Relaxed structures: WReS2Te2

In WReS2Te2, every Re atom was replaced by Nb or Hf. Each began in the structure of WReS2Te2, and the atoms and the lattice relaxed within its symmetry.

WHfS2Te2 (P-6m2), relaxed in PBE+D3(BJ) (GPAW):
{"group": "P-6m2", "cell": {"a": 3.271, "c": 13.766}, "sites": [["Hf", "1c", "1/3", "2/3", 0], ["S", "2h", "1/3", "2/3", 0.3884], ["Te", "2g", 0, 0, 0.1622], ["W", "1b", 0, 0, 0.5]]}

WHfS2Te2 (P-6m2), held on the lattice of WReS2Te2, relaxed in PBE+D3(BJ) (GPAW):
{"group": "P-6m2", "cell": {"a": 3.236, "c": 13.121}, "sites": [["Hf", "1c", "1/3", "2/3", 0], ["S", "2h", "1/3", "2/3", 0.3829], ["Te", "2g", 0, 0, 0.1685], ["W", "1b", 0, 0, 0.5]]}
